Relaxed structures: Ba2Au3

In Ba2Au3, a fraction x of the Ba atoms was replaced by Sr. Every composition used one cell of 10 atoms with 4 of these sites, and the atoms and the lattice relaxed.

Ba2Au3 (Cmcm), relaxed in PBEsol (VASP):
{"group": "Cmcm", "cell": {"a": 4.263, "b": 29.3, "c": 4.692}, "sites": [["Au", "4c", 0, 0.3244, 0.25], ["Au", "4c", 0, 0.3821, 0.75], ["Au", "4c", 0, 0.4758, 0.75], ["Ba", "4c", 0, 0.07, 0.75], ["Ba", "4c", 0, 0.2022, 0.25]]}

Ba3SrAu6 (Amm2), relaxed in PBEsol (VASP):
{"group": "Amm2", "cell": {"a": 4.671, "b": 4.192, "c": 29.242}, "sites": [["Au", "2a", 0, 0, 0.3268], ["Au", "2a", 0, 0, 0.5225], ["Au", "2a", 0, 0, 0.6167], ["Au", "2b", 0.5, 0, 0.3831], ["Au", "2b", 0.5, 0, 0.4749], ["Au", "2b", 0.5, 0, 0.6751], ["Ba", "2a", 0, 0, 0.2027], ["Ba", "2b", 0.5, 0, 0.0689], ["Ba", "2b", 0.5, 0, 0.7988], ["Sr", "2a", 0, 0, 0.9305]]}

BaSrAu3 (Amm2), relaxed in PBEsol (VASP):
{"group": "Amm2", "cell": {"a": 4.652, "b": 4.149, "c": 28.877}, "sites": [["Au", "2a", 0, 0, 0.3228], ["Au", "2a", 0, 0, 0.5251], ["Au", "2a", 0, 0, 0.6182], ["Au", "2b", 0.5, 0, 0.3803], ["Au", "2b", 0.5, 0, 0.4761], ["Au", "2b", 0.5, 0, 0.6761], ["Ba", "2a", 0, 0, 0.2044], ["Ba", "2a", 0, 0, 0.9292], ["Sr", "2b", 0.5, 0, 0.0701], ["Sr", "2b", 0.5, 0, 0.7977]]}

BaSr3Au6 (Amm2), relaxed in PBEsol (VASP):
{"group": "Amm2", "cell": {"a": 4.631, "b": 4.076, "c": 28.803}, "sites": [["Au", "2a", 0, 0, 0.3252], ["Au", "2a", 0, 0, 0.5233], ["Au", "2a", 0, 0, 0.6168], ["Au", "2b", 0.5, 0, 0.3816], ["Au", "2b", 0.5, 0, 0.4753], ["Au", "2b", 0.5, 0, 0.6753], ["Ba", "2a", 0, 0, 0.2048], ["Sr", "2a", 0, 0, 0.9298], ["Sr", "2b", 0.5, 0, 0.069], ["Sr", "2b", 0.5, 0, 0.799]]}

Sr2Au3 (Cmcm), relaxed in PBEsol (VASP):
{"group": "Cmcm", "cell": {"a": 4.038, "b": 28.453, "c": 4.597}, "sites": [["Au", "4c", 0, 0.3221, 0.25], ["Au", "4c", 0, 0.3802, 0.75], ["Au", "4c", 0, 0.475, 0.75], ["Sr", "4c", 0, 0.0709, 0.75], ["Sr", "4c", 0, 0.2045, 0.25]]}
